Relaxed structures: VTiCN

In VTiCN at 7.5 GPa, every V atom was replaced by Cr, Nb or W. Each began in the structure of VTiCN, and the atoms and the lattice relaxed at 7.5 GPa within its symmetry.

VTiCN (R3m), at 7.5 GPa, relaxed in optB88-vdW (VASP):
{"group": "R3m", "cell": {"a": 2.949, "c": 14.521}, "sites": [["C", "3a", 0, 0, 0.9976], ["N", "3a", 0, 0, 0.5015], ["Ti", "3a", 0, 0, 0.7487], ["V", "3a", 0, 0, 0.2522]]}

VTiCN (R3m), at 7.5 GPa, relaxed in rSCAN (VASP):
{"group": "R3m", "cell": {"a": 2.94, "c": 14.48}, "sites": [["C", "3a", 0, 0, 0.9974], ["N", "3a", 0, 0, 0.5014], ["Ti", "3a", 0, 0, 0.7486], ["V", "3a", 0, 0, 0.2526]]}

CrTiCN (R3m), at 7.5 GPa, spin-polarized, relaxed in r2SCAN (our DFT code):
{"group": "R3m", "cell": {"a": 2.988, "c": 14.226}, "sites": [["C", "3a", 0, 0, 0.0031], ["Cr", "3a", 0, 0, 0.7468], ["N", "3a", 0, 0, 0.5002], ["Ti", "3a", 0, 0, 0.2498]]}

CrTiCN (R3m), at 7.5 GPa, spin-polarized, relaxed in PBEsol (our DFT code):
{"group": "R3m", "cell": {"a": 2.918, "c": 14.081}, "sites": [["C", "3a", 0, 0, 0.0049], ["Cr", "3a", 0, 0, 0.746], ["N", "3a", 0, 0, 0.4987], ["Ti", "3a", 0, 0, 0.2505]]}

CrTiCN (R3m), at 7.5 GPa, spin-polarized, relaxed in optB88-vdW (VASP) (doubtful):
{"group": "R3m", "cell": {"a": 2.971, "c": 14.186}, "sites": [["C", "3a", 0, 0, 0.9954], ["Cr", "3a", 0, 0, 0.2534], ["N", "3a", 0, 0, 0.5009], ["Ti", "3a", 0, 0, 0.7503]]}

CrTiCN (R3m), at 7.5 GPa, spin-polarized, relaxed in rSCAN (VASP):
{"group": "R3m", "cell": {"a": 2.989, "c": 14.224}, "sites": [["C", "3a", 0, 0, 0.0031], ["Cr", "3a", 0, 0, 0.7469], ["N", "3a", 0, 0, 0.5004], ["Ti", "3a", 0, 0, 0.2496]]}

CrTiCN (R3m), at 7.5 GPa, spin-polarized, relaxed in HSE06 (our DFT code):
{"group": "R3m", "cell": {"a": 2.987, "c": 14.24}, "sites": [["C", "3a", 0, 0, 0.0012], ["Cr", "3a", 0, 0, 0.7475], ["N", "3a", 0, 0, 0.501], ["Ti", "3a", 0, 0, 0.2502]]}

NbTiCN (R3m), at 7.5 GPa, relaxed in r2SCAN (our DFT code):
{"group": "R3m", "cell": {"a": 3.056, "c": 15.103}, "sites": [["C", "3a", 0, 0, 0.0035], ["N", "3a", 0, 0, 0.4971], ["Nb", "3a", 0, 0, 0.2525], ["Ti", "3a", 0, 0, 0.747]]}

NbTiCN (R3m), at 7.5 GPa, relaxed in PBEsol (our DFT code):
{"group": "R3m", "cell": {"a": 3.037, "c": 14.977}, "sites": [["C", "3a", 0, 0, 0.0035], ["N", "3a", 0, 0, 0.4968], ["Nb", "3a", 0, 0, 0.252], ["Ti", "3a", 0, 0, 0.7476]]}

NbTiCN (R3m), at 7.5 GPa, relaxed in optB88-vdW (VASP):
{"group": "R3m", "cell": {"a": 3.063, "c": 15.123}, "sites": [["C", "3a", 0, 0, 0.0034], ["N", "3a", 0, 0, 0.4971], ["Nb", "3a", 0, 0, 0.2522], ["Ti", "3a", 0, 0, 0.7472]]}

NbTiCN (R3m), at 7.5 GPa, relaxed in rSCAN (VASP):
{"group": "R3m", "cell": {"a": 3.053, "c": 15.094}, "sites": [["C", "3a", 0, 0, 0.0033], ["N", "3a", 0, 0, 0.497], ["Nb", "3a", 0, 0, 0.2525], ["Ti", "3a", 0, 0, 0.7472]]}

NbTiCN (R3m), at 7.5 GPa, relaxed in HSE06 (our DFT code):
{"group": "R3m", "cell": {"a": 3.038, "c": 15.01}, "sites": [["C", "3a", 0, 0, 0.0037], ["N", "3a", 0, 0, 0.4968], ["Nb", "3a", 0, 0, 0.2523], ["Ti", "3a", 0, 0, 0.7471]]}

WTiCN (R3m), at 7.5 GPa, relaxed in r2SCAN (our DFT code):
{"group": "R3m", "cell": {"a": 3.018, "c": 14.946}, "sites": [["C", "3a", 0, 0, 0.002], ["N", "3a", 0, 0, 0.4987], ["Ti", "3a", 0, 0, 0.7437], ["W", "3a", 0, 0, 0.2555]]}

WTiCN (R3m), at 7.5 GPa, relaxed in PBEsol (our DFT code):
{"group": "R3m", "cell": {"a": 3.003, "c": 14.832}, "sites": [["C", "3a", 0, 0, 0.9978], ["N", "3a", 0, 0, 0.5017], ["Ti", "3a", 0, 0, 0.2556], ["W", "3a", 0, 0, 0.7449]]}

WTiCN (R3m), at 7.5 GPa, relaxed in optB88-vdW (VASP):
{"group": "R3m", "cell": {"a": 3.032, "c": 14.995}, "sites": [["C", "3a", 0, 0, 0.9978], ["N", "3a", 0, 0, 0.5018], ["Ti", "3a", 0, 0, 0.2558], ["W", "3a", 0, 0, 0.7446]]}

WTiCN (R3m), at 7.5 GPa, relaxed in rSCAN (VASP):
{"group": "R3m", "cell": {"a": 3.019, "c": 14.953}, "sites": [["C", "3a", 0, 0, 0.002], ["N", "3a", 0, 0, 0.4984], ["Ti", "3a", 0, 0, 0.744], ["W", "3a", 0, 0, 0.2556]]}

WTiCN (R3m), at 7.5 GPa, relaxed in HSE06 (our DFT code):
{"group": "R3m", "cell": {"a": 2.999, "c": 14.907}, "sites": [["C", "3a", 0, 0, 0.9972], ["N", "3a", 0, 0, 0.5017], ["Ti", "3a", 0, 0, 0.2565], ["W", "3a", 0, 0, 0.7446]]}
